Relaxed structures: RuIrGeSi

Biaxial strain was applied to RuIrGeSi in the (001) plane. Positive strain is tensile. The atoms and the rest of the lattice relaxed, so that the only stress is the imposed one.

RuIrGeSi (P4mm), -1% biaxial strain in the (001) plane, relaxed in PBEsol:
{"group": "P4mm", "cell": {"a": 2.87, "c": 6.436}, "sites": [["Ge", "1b", 0.5, 0.5, 0.2606], ["Ir", "1a", 0, 0, 0.9765], ["Ru", "1a", 0, 0, 0.5213], ["Si", "1b", 0.5, 0.5, 0.7416]]}

RuIrGeSi (P4mm), -0.5% biaxial strain in the (001) plane, relaxed in PBEsol:
{"group": "P4mm", "cell": {"a": 2.885, "c": 6.404}, "sites": [["Ge", "1b", 0.5, 0.5, 0.2605], ["Ir", "1a", 0, 0, 0.9765], ["Ru", "1a", 0, 0, 0.5212], ["Si", "1b", 0.5, 0.5, 0.7417]]}

RuIrGeSi (P4mm), +0.5% biaxial strain in the (001) plane, relaxed in PBEsol:
{"group": "P4mm", "cell": {"a": 2.914, "c": 6.333}, "sites": [["Ge", "1b", 0.5, 0.5, 0.2603], ["Ir", "1a", 0, 0, 0.9768], ["Ru", "1a", 0, 0, 0.521], ["Si", "1b", 0.5, 0.5, 0.7419]]}

RuIrGeSi (P4mm), +1% biaxial strain in the (001) plane, relaxed in PBEsol:
{"group": "P4mm", "cell": {"a": 2.928, "c": 6.296}, "sites": [["Ge", "1b", 0.5, 0.5, 0.2602], ["Ir", "1a", 0, 0, 0.977], ["Ru", "1a", 0, 0, 0.5208], ["Si", "1b", 0.5, 0.5, 0.7421]]}

RuIrGeSi (P4mm), +1% biaxial strain in the (001) plane, other dimensions held, relaxed in PBEsol:
{"group": "P4mm", "cell": {"a": 2.928, "c": 6.369}, "sites": [["Ge", "1b", 0.5, 0.5, 0.2606], ["Ir", "1a", 0, 0, 0.9757], ["Ru", "1a", 0, 0, 0.5217], ["Si", "1b", 0.5, 0.5, 0.742]]}
